Relaxed structures: SnGeO4

One point defect at a time was put into SnGeO4: O vacancy (next to 3 Sn); O vacancy (next to 2 Ge and 1 Sn); Ge vacancy. The perfect cell has 24 atoms. Its lattice was held, and the atoms relaxed.

A neutral O vacancy (next to 3 Sn) in SnGeO4 (Pmn21), 24-atom cell, relaxed in PBEsol (VASP):
23
Lattice="-3.066 0 -4.5756 3.066 0 -4.5756 0 -9.231 0" pbc="T T T"
O 0 -4.855 -7.792
Ge -1.511 -5.643 -6.881
Ge 1.511 -5.643 -6.881
Sn -1.452 -1.228 -6.907
Sn 1.452 -1.228 -6.907
O 0 -6.515 -6.01
O 0 -2.241 -5.814
O -1.548 -4.411 -5.49
O 1.548 -4.411 -5.49
O -1.545 -8.964 -5.391
O 1.545 -8.964 -5.391
Ge 0 -3.572 -4.569
Sn 0 -7.965 -4.518
O -1.562 -2.75 -3.757
O 1.562 -2.75 -3.757
O -1.559 -7.066 -3.55
O 1.559 -7.066 -3.55
O 0 -4.865 -3.224
O 0 -0.255 -3.145
O 0 -6.503 -1.512
O 0 -2.162 -1.382
Sn 0 -7.89 -0.061
Ge 0 -3.525 -0.072

A neutral O vacancy (next to 2 Ge and 1 Sn) in SnGeO4 (Pmn21), 24-atom cell, relaxed in PBEsol (VASP):
23
Lattice="-3.066 0 -4.5756 3.066 0 -4.5756 0 -9.231 0" pbc="T T T"
O 0.025 -4.76 -7.728
O 0.012 -0.303 -7.737
Ge -1.533 -5.665 -6.84
Sn -1.533 -1.219 -6.817
O -0.003 -6.467 -6.026
O -0.013 -2.167 -5.803
O -1.533 -8.911 -5.469
O 1.533 -8.91 -5.52
O 1.533 -4.395 -5.487
O -1.533 -4.34 -5.38
Sn 0.03 -8.011 -4.567
Sn 3.036 -8.011 -4.567
Ge 0.071 -3.573 -4.61
Ge 2.995 -3.573 -4.61
O 1.533 -2.735 -3.704
O -1.533 -7.016 -3.643
O 1.533 -6.969 -3.595
O -0.025 -4.76 -3.152
O -0.012 -0.303 -3.162
Sn -1.533 -1.617 -2.644
Ge -1.533 -5.717 -2.323
O 0.003 -6.467 -1.45
O 0.013 -2.167 -1.227
